Monoclinic Pd8Cu3 from first principles

The starting structure is a calculated one from the Alexandria database (agm005536115).

Method
r2SCAN: meta-GGA DFT (our DFT code), gave the structure
HSE06: hybrid DFT (our DFT code), at the r2SCAN geometry
PBEsol: plane-wave DFT (our DFT code), relaxed for itself
PET-OMat-S: machine-learned potential, relaxed for itself

Computing times, on virtual CPUs of a shared AMD EPYC server
Method | k-points | One run
r2SCAN (our DFT code) | 9×9×3 | 1.7 min on 1 CPU
r2SCAN (VASP) | 9×9×3 | not given
PBEsol (our DFT code) | 9×9×3 | 80 s on 1 CPU
r2SCAN (our DFT code, second run) | 9×9×3 | 62 s on 2 CPUs
OFR2 (VASP) | 9×9×3 | not given
HSE06 (our DFT code) | 9×9×3 | 1.8 min on 8 CPUs
PET-OMat-S | n/a | under 1 s on 1 CPU
One run is the wall time to compute the 11-atom cell from scratch, at fixed geometry with those k-points, plus any analysis of its bands, orbitals and charges, which differs between methods.

HSE06 tends to make a metal's bands too wide and its moments too large, so a GGA is often nearer to measurement. The density of states is a broadened average over interpolated bands, and can be 20% or more from the value at the Fermi level itself.

Structure
The crystal is monoclinic (C2/m). Its primitive cell in extended XYZ format, in Å:
11
Lattice="4.3279 -1.899 0.0034 4.3279 1.899 0.0034 -2.5001 0 9.4262" pbc="T T T"
Cu 0 0 0
Cu -0.814 0 5.978
Cu 6.97 0 3.455
Pd 0.913 0 2.573
Pd 5.242 0 6.86
Pd 0.086 0 8.575
Pd 6.07 0 0.858
Pd 1.81 0 5.138
Pd 4.345 0 4.295
Pd 3.491 0 1.722
Pd 2.665 0 7.711

Stability
At 0 K, PBEsol finds no imaginary vibration at the zone centre.

Properties
Property | r2SCAN | HSE06 | PBEsol | PET-OMat-S
Formation energy (eV/atom) | −0.060 | n/a | −0.048 | −0.073
Volume per atom (Å³) | 14.09 | n/a | 13.78 | 14.45
Bulk modulus (GPa) | n/a | n/a | 194 | 158
Density of states within 0.4 eV of E_F (states/eV per atom) | 1.19 | 0.76 | 1.24 | n/a
Shear modulus (GPa) | n/a | n/a | 56 | 46
Debye temperature from elasticity (K) | n/a | n/a | 309 | 284
Highest phonon at Γ (cm⁻¹) | n/a | n/a | 231 | 214

It has no band gap in r2SCAN, and the states at the Fermi level are mainly Pd d. It has none in HSE06 either.